Relaxed structures: AgAu3Cu2Sn2

One point defect at a time was put into AgAu3Cu2Sn2: Cu vacancy (next to 1 Ag, 3 Au, 2 Cu and 4 Sn); Sn vacancy (8-fold site). The perfect cell has 32 atoms. Its lattice was held, and the atoms relaxed.

A neutral Cu vacancy (next to 1 Ag, 3 Au, 2 Cu and 4 Sn) in AgAu3Cu2Sn2 (Pm), 32-atom cell, relaxed in PBEsol:
31
Lattice="0 8.4257 0 7.3389 4.2129 -0.5104 0.8901 0 -9.1657" pbc="T T T"
Au 6.368 6.259 -9.226
Au 6.368 10.593 -9.226
Au 1.075 8.426 -8.368
Au 7.937 8.426 -8.201
Au 2.794 2.174 -8.069
Au 2.794 6.252 -8.069
Sn 4.875 4.213 -7.976
Sn 4.901 8.426 -7.984
Sn 7.228 6.205 -6.483
Sn 7.228 10.646 -6.483
Ag 2.754 8.426 -6.167
Ag 2.798 4.213 -6.067
Cu 4.437 6.341 -5.899
Cu 4.437 10.51 -5.899
Cu 5.725 8.426 -5.369
Cu 5.655 4.213 -5.307
Au 2.145 2.048 -4.429
Au 2.145 6.377 -4.429
Au 5.866 6.349 -3.68
Au 5.866 10.502 -3.68
Au 3.712 4.213 -3.451
Au 3.843 8.426 -3.417
Sn 0.69 4.213 -3.23
Sn 0.702 8.426 -3.104
Ag 5.856 4.213 -1.861
Ag 6.061 8.426 -1.713
Sn 3.138 2.128 -1.606
Sn 3.138 6.298 -1.606
Cu 0.377 2.002 -1.098
Cu 0.377 6.423 -1.098
Cu 1.455 4.213 -0.568

A neutral Sn vacancy (8-fold site) in AgAu3Cu2Sn2 (Pm), 32-atom cell, relaxed in PBEsol:
31
Lattice="0 8.4257 0 7.3389 4.2129 -0.5104 0.8901 0 -9.1657" pbc="T T T"
Au 6.384 6.319 -9.508
Au 6.022 10.532 -8.833
Au 2.424 6.319 -8.269
Au 7.909 4.216 -8.192
Sn 4.717 4.52 -8.205
Sn 4.717 8.118 -8.205
Au 7.909 8.422 -8.192
Au 2.51 2.106 -7.954
Sn 7.18 6.319 -6.437
Sn 7.462 10.532 -6.352
Cu 4.584 10.532 -6.295
Ag 2.895 4.344 -6.106
Ag 2.895 8.295 -6.106
Cu 4.531 6.319 -5.671
Cu 5.752 4.226 -5.424
Cu 5.752 8.413 -5.424
Au 2.285 2.106 -4.611
Au 2.315 6.319 -4.069
Au 5.893 10.532 -3.886
Au 3.912 4.117 -3.443
Au 3.912 8.521 -3.443
Au 5.593 6.319 -3.255
Sn 0.73 4.078 -3.234
Sn 0.73 8.561 -3.234
Ag 6.098 3.884 -1.675
Cu 0.801 6.319 -1.663
Ag 6.098 8.755 -1.675
Sn 3.147 2.106 -1.586
Cu 0.369 2.106 -1.201
Cu 1.501 4.165 -0.536
Cu 1.501 8.474 -0.536
